Relaxed structures: BaZnGe

In BaZnGe, a fraction x of the Ba atoms was replaced by Ca. Every composition used one cell of 12 atoms with 4 of these sites, and the atoms and the lattice relaxed.

BaZnGe (Cmcm), relaxed in SOGGA (VASP):
{"group": "Cmcm", "cell": {"a": 4.36, "b": 7.567, "c": 9.57}, "sites": [["Ba", "4a", 0, 0, 0], ["Ge", "4c", 0, 0.3336, 0.75], ["Zn", "4c", 0, 0.3339, 0.25]]}

BaZnGe (Cmcm), relaxed in r2SCAN+rVV10 (our DFT code):
{"group": "Cmcm", "cell": {"a": 4.402, "b": 7.635, "c": 9.694}, "sites": [["Ba", "4a", 0, 0, 0], ["Ge", "4c", 0, 0.3338, 0.75], ["Zn", "4c", 0, 0.3338, 0.25]]}

BaZnGe (Cmcm), relaxed in HSE06 (our DFT code):
{"group": "Cmcm", "cell": {"a": 4.47, "b": 7.741, "c": 9.704}, "sites": [["Ba", "4a", 0, 0, 0], ["Ge", "4c", 0, 0.3335, 0.75], ["Zn", "4c", 0, 0.3335, 0.25]]}

BaZnGe (Cmcm), relaxed in HISS (our DFT code):
{"group": "Cmcm", "cell": {"a": 4.447, "b": 7.702, "c": 9.703}, "sites": [["Ba", "4a", 0, 0, 0], ["Ge", "4c", 0, 0.3334, 0.75], ["Zn", "4c", 0, 0.3335, 0.25]]}

BaZnGe (Cmcm), relaxed in LDA (SIESTA):
{"group": "Cmcm", "cell": {"a": 4.358, "b": 7.559, "c": 9.422}, "sites": [["Ba", "4a", 0, 0, 0], ["Ge", "4c", 0, 0.3338, 0.75], ["Zn", "4c", 0, 0.3333, 0.25]]}

Ba3CaZn4Ge4 (C2/m), relaxed in PBEsol (our DFT code):
{"group": "C2/m", "cell": {"a": 20.019, "b": 4.344, "c": 7.545, "beta": 112.1}, "sites": [["Ba", "2d", 0, 0.5, 0.5], ["Ba", "4i", 0.2488, 0.5, 0.7494], ["Ca", "2a", 0, 0, 0], ["Ge", "4i", 0.1193, 0.5, 0.2812], ["Ge", "4i", 0.1216, 0, 0.7924], ["Zn", "4i", 0.1187, 0, 0.4484], ["Zn", "4i", 0.1197, 0.5, 0.9557]]}

Ba3CaZn4Ge4 (C2/m), relaxed in HSE06 (our DFT code):
{"group": "C2/m", "cell": {"a": 20.234, "b": 4.432, "c": 7.677, "beta": 112.19}, "sites": [["Ba", "2d", 0, 0.5, 0.5], ["Ba", "4i", 0.2487, 0.5, 0.7506], ["Ca", "2a", 0, 0, 0], ["Ge", "4i", 0.1204, 0.5, 0.2829], ["Ge", "4i", 0.1212, 0, 0.7928], ["Zn", "4i", 0.1185, 0, 0.4477], ["Zn", "4i", 0.1191, 0.5, 0.9557]]}

Ba3CaZn4Ge4 (C2/m), relaxed in HISS (our DFT code):
{"group": "C2/m", "cell": {"a": 20.24, "b": 4.41, "c": 7.638, "beta": 112.05}, "sites": [["Ba", "2d", 0, 0.5, 0.5], ["Ba", "4i", 0.2486, 0.5, 0.7505], ["Ca", "2a", 0, 0, 0], ["Ge", "4i", 0.1206, 0.5, 0.2832], ["Ge", "4i", 0.1213, 0, 0.7931], ["Zn", "4i", 0.1187, 0, 0.4479], ["Zn", "4i", 0.1194, 0.5, 0.9559]]}

BaCaZn2Ge2 (Imm2), relaxed in PBEsol (our DFT code):
{"group": "Imm2", "cell": {"a": 4.314, "b": 17.917, "c": 7.49}, "sites": [["Ba", "4d", 0, 0.1241, 0.0004], ["Ca", "4d", 0, 0.3742, 0.0052], ["Ge", "2a", 0, 0, 0.3397], ["Ge", "2b", 0, 0.5, 0.3229], ["Ge", "4d", 0, 0.2476, 0.6638], ["Zn", "2a", 0, 0, 0.6615], ["Zn", "2b", 0, 0.5, 0.6733], ["Zn", "4d", 0, 0.2511, 0.3319]]}

BaCaZn2Ge2 (Imm2), relaxed in SOGGA (VASP):
{"group": "Imm2", "cell": {"a": 4.309, "b": 17.782, "c": 7.474}, "sites": [["Ba", "4d", 0, 0.1242, 0.0002], ["Ca", "4d", 0, 0.3742, 0.0044], ["Ge", "2a", 0, 0, 0.3394], ["Ge", "2b", 0, 0.5, 0.323], ["Ge", "4d", 0, 0.2483, 0.6647], ["Zn", "2a", 0, 0, 0.6615], ["Zn", "2b", 0, 0.5, 0.6726], ["Zn", "4d", 0, 0.2512, 0.3324]]}

BaCaZn2Ge2 (Imm2), relaxed in r2SCAN+rVV10 (our DFT code):
{"group": "Imm2", "cell": {"a": 4.324, "b": 18.1, "c": 7.518}, "sites": [["Ba", "4d", 0, 0.1239, 0.0004], ["Ca", "4d", 0, 0.3741, 0.0056], ["Ge", "2a", 0, 0, 0.3407], ["Ge", "2b", 0, 0.5, 0.3224], ["Ge", "4d", 0, 0.2469, 0.663], ["Zn", "2a", 0, 0, 0.6615], ["Zn", "2b", 0, 0.5, 0.6747], ["Zn", "4d", 0, 0.251, 0.3313]]}

BaCaZn2Ge2 (Imm2), relaxed in HSE06 (our DFT code):
{"group": "Imm2", "cell": {"a": 4.394, "b": 18.128, "c": 7.607}, "sites": [["Ba", "4d", 0, 0.124, 0.9987], ["Ca", "4d", 0, 0.3739, 0.006], ["Ge", "2a", 0, 0, 0.339], ["Ge", "2b", 0, 0.5, 0.3217], ["Ge", "4d", 0, 0.2489, 0.6653], ["Zn", "2a", 0, 0, 0.6606], ["Zn", "2b", 0, 0.5, 0.674], ["Zn", "4d", 0, 0.2506, 0.3323]]}

BaCaZn2Ge2 (Imm2), relaxed in HISS (our DFT code):
{"group": "Imm2", "cell": {"a": 4.372, "b": 18.167, "c": 7.571}, "sites": [["Ba", "4d", 0, 0.124, 0.9987], ["Ca", "4d", 0, 0.3738, 0.0062], ["Ge", "2a", 0, 0, 0.3388], ["Ge", "2b", 0, 0.5, 0.3217], ["Ge", "4d", 0, 0.249, 0.6654], ["Zn", "2a", 0, 0, 0.6605], ["Zn", "2b", 0, 0.5, 0.6736], ["Zn", "4d", 0, 0.2507, 0.3324]]}

BaCaZn2Ge2 (Imm2), relaxed in LDA (SIESTA):
{"group": "Imm2", "cell": {"a": 4.302, "b": 17.393, "c": 7.472}, "sites": [["Ba", "4d", 0, 0.1242, 0.0008], ["Ca", "4d", 0, 0.3744, 0.0047], ["Ge", "2a", 0, 0, 0.3406], ["Ge", "2b", 0, 0.5, 0.3222], ["Ge", "4d", 0, 0.2467, 0.6634], ["Zn", "2a", 0, 0, 0.6613], ["Zn", "2b", 0, 0.5, 0.6749], ["Zn", "4d", 0, 0.2512, 0.3315]]}

BaCa3Zn4Ge4 (C2/m), relaxed in PBEsol (our DFT code):
{"group": "C2/m", "cell": {"a": 18.455, "b": 4.29, "c": 7.424, "beta": 113.53}, "sites": [["Ba", "2d", 0, 0.5, 0.5], ["Ca", "2a", 0, 0, 0], ["Ca", "4i", 0.2493, 0.5, 0.7525], ["Ge", "4i", 0.1311, 0, 0.8028], ["Ge", "4i", 0.1322, 0.5, 0.2958], ["Zn", "4i", 0.1354, 0, 0.4674], ["Zn", "4i", 0.1358, 0.5, 0.9717]]}

BaCa3Zn4Ge4 (C2/m), relaxed in HSE06 (our DFT code):
{"group": "C2/m", "cell": {"a": 18.813, "b": 4.352, "c": 7.524, "beta": 113.37}, "sites": [["Ba", "2d", 0, 0.5, 0.5], ["Ca", "2a", 0, 0, 0], ["Ca", "4i", 0.2494, 0.5, 0.7538], ["Ge", "4i", 0.1303, 0, 0.8024], ["Ge", "4i", 0.1319, 0.5, 0.2959], ["Zn", "4i", 0.135, 0.5, 0.9712], ["Zn", "4i", 0.1352, 0, 0.467]]}

BaCa3Zn4Ge4 (C2/m), relaxed in HISS (our DFT code):
{"group": "C2/m", "cell": {"a": 18.86, "b": 4.329, "c": 7.486, "beta": 113.18}, "sites": [["Ba", "2d", 0, 0.5, 0.5], ["Ca", "2a", 0, 0, 0], ["Ca", "4i", 0.2493, 0.5, 0.7539], ["Ge", "4i", 0.1303, 0, 0.8024], ["Ge", "4i", 0.1317, 0.5, 0.2958], ["Zn", "4i", 0.1346, 0.5, 0.9708], ["Zn", "4i", 0.1347, 0, 0.4665]]}

CaZnGe (Cmcm), relaxed in r2SCAN (our DFT code):
{"group": "Cmcm", "cell": {"a": 4.255, "b": 7.371, "c": 8.27}, "sites": [["Ca", "4a", 0, 0, 0], ["Ge", "4c", 0, 0.3334, 0.25], ["Zn", "4c", 0, 0.3334, 0.75]]}

CaZnGe (Cmcm), relaxed in PBEsol (our DFT code):
{"group": "Cmcm", "cell": {"a": 4.247, "b": 7.356, "c": 8.051}, "sites": [["Ca", "4a", 0, 0, 0], ["Ge", "4c", 0, 0.3334, 0.25], ["Zn", "4c", 0, 0.3335, 0.75]]}

CaZnGe (Cmcm), relaxed in r2SCAN+rVV10 (our DFT code):
{"group": "Cmcm", "cell": {"a": 4.246, "b": 7.352, "c": 8.185}, "sites": [["Ca", "4a", 0, 0, 0], ["Ge", "4c", 0, 0.3333, 0.75], ["Zn", "4c", 0, 0.3334, 0.25]]}

CaZnGe (Cmcm), relaxed in HSE06 (our DFT code):
{"group": "Cmcm", "cell": {"a": 4.301, "b": 7.444, "c": 8.26}, "sites": [["Ca", "4a", 0, 0, 0], ["Ge", "4c", 0, 0.3333, 0.75], ["Zn", "4c", 0, 0.3334, 0.25]]}

CaZnGe (Cmcm), relaxed in HISS (our DFT code):
{"group": "Cmcm", "cell": {"a": 4.277, "b": 7.407, "c": 8.301}, "sites": [["Ca", "4a", 0, 0, 0], ["Ge", "4c", 0, 0.3333, 0.75], ["Zn", "4c", 0, 0.3334, 0.25]]}

CaZnGe (Cmcm), relaxed in LDA (SIESTA):
{"group": "Cmcm", "cell": {"a": 4.231, "b": 7.326, "c": 7.819}, "sites": [["Ca", "4a", 0, 0, 0], ["Ge", "4c", 0, 0.3333, 0.75], ["Zn", "4c", 0, 0.3335, 0.25]]}
